Relaxed structures: Ti3Ir4In

One point defect at a time was put into Ti3Ir4In: Ti vacancy (site 2 of 3); Ti vacancy (site 3 of 3); In vacancy. The perfect cell has 32 atoms. Its lattice was held, and the atoms relaxed.

Ti3Ir4In (P4/mmm), relaxed in r2SCAN:
{"group": "P4/mmm", "cell": {"a": 4.149, "c": 7.116}, "sites": [["In", "1d", 0.5, 0.5, 0.5], ["Ir", "4i", 0, 0.5, 0.2397], ["Ti", "1a", 0, 0, 0], ["Ti", "1b", 0, 0, 0.5], ["Ti", "1c", 0.5, 0.5, 0]]}

Ti3Ir4In (P4/mmm), relaxed in PBEsol:
{"group": "P4/mmm", "cell": {"a": 4.113, "c": 7.118}, "sites": [["In", "1d", 0.5, 0.5, 0.5], ["Ir", "4i", 0, 0.5, 0.2399], ["Ti", "1a", 0, 0, 0], ["Ti", "1b", 0, 0, 0.5], ["Ti", "1c", 0.5, 0.5, 0]]}

A neutral Ti vacancy (site 2 of 3) in Ti3Ir4In (P4/mmm), 32-atom cell, relaxed in r2SCAN:
{"group": "I4/mmm", "cell": {"a": 8.297, "c": 14.232}, "sites": [["In", "8h", 0.2323, 0.2323, 0], ["Ir", "16n", 0, 0.2463, 0.3728], ["Ir", "16n", 0, 0.2572, 0.1398], ["Ti", "2b", 0, 0, 0.5], ["Ti", "4c", 0, 0.5, 0], ["Ti", "4d", 0, 0.5, 0.25], ["Ti", "4e", 0, 0, 0.2509], ["Ti", "8f", 0.25, 0.25, 0.25]]}

A neutral Ti vacancy (site 2 of 3) in Ti3Ir4In (P4/mmm), 32-atom cell, relaxed in PBEsol:
{"group": "I4/mmm", "cell": {"a": 8.226, "c": 14.235}, "sites": [["In", "8h", 0.2324, 0.2324, 0], ["Ir", "16n", 0, 0.2469, 0.3731], ["Ir", "16n", 0, 0.2562, 0.1393], ["Ti", "2b", 0, 0, 0.5], ["Ti", "4c", 0, 0.5, 0], ["Ti", "4d", 0, 0.5, 0.25], ["Ti", "4e", 0, 0, 0.2519], ["Ti", "8f", 0.25, 0.25, 0.25]]}

A neutral Ti vacancy (site 3 of 3) in Ti3Ir4In (P4/mmm), 32-atom cell, relaxed in r2SCAN:
{"group": "I4/mmm", "cell": {"a": 8.297, "c": 14.232}, "sites": [["In", "4d", 0, 0.5, 0.25], ["In", "4e", 0, 0, 0.2559], ["Ir", "16n", 0, 0.2478, 0.1231], ["Ir", "16n", 0, 0.2508, 0.3878], ["Ti", "2b", 0, 0, 0.5], ["Ti", "4c", 0, 0.5, 0], ["Ti", "8f", 0.25, 0.25, 0.25], ["Ti", "8h", 0.2292, 0.2292, 0]]}

A neutral Ti vacancy (site 3 of 3) in Ti3Ir4In (P4/mmm), 32-atom cell, relaxed in PBEsol:
{"group": "I4/mmm", "cell": {"a": 8.226, "c": 14.235}, "sites": [["In", "4d", 0, 0.5, 0.25], ["In", "4e", 0, 0, 0.2451], ["Ir", "16n", 0, 0.2473, 0.3777], ["Ir", "16n", 0, 0.2503, 0.1131], ["Ti", "2a", 0, 0, 0], ["Ti", "4c", 0, 0.5, 0], ["Ti", "8f", 0.25, 0.25, 0.25], ["Ti", "8h", 0.2314, 0.2314, 0.5]]}

A neutral In vacancy in Ti3Ir4In (P4/mmm), 32-atom cell, relaxed in r2SCAN:
{"group": "I4/mmm", "cell": {"a": 8.297, "c": 14.232}, "sites": [["In", "2a", 0, 0, 0], ["In", "4c", 0, 0.5, 0], ["Ir", "16n", 0, 0.2453, 0.3666], ["Ir", "16n", 0, 0.2522, 0.1309], ["Ti", "4d", 0, 0.5, 0.25], ["Ti", "4e", 0, 0, 0.2452], ["Ti", "8f", 0.25, 0.25, 0.25], ["Ti", "8h", 0.2249, 0.2249, 0.5]]}

A neutral In vacancy in Ti3Ir4In (P4/mmm), 32-atom cell, relaxed in PBEsol:
{"group": "I4/mmm", "cell": {"a": 8.226, "c": 14.235}, "sites": [["In", "2a", 0, 0, 0], ["In", "4c", 0, 0.5, 0], ["Ir", "16n", 0, 0.2451, 0.3681], ["Ir", "16n", 0, 0.2519, 0.1307], ["Ti", "4d", 0, 0.5, 0.25], ["Ti", "4e", 0, 0, 0.2467], ["Ti", "8f", 0.25, 0.25, 0.25], ["Ti", "8h", 0.2284, 0.2284, 0.5]]}
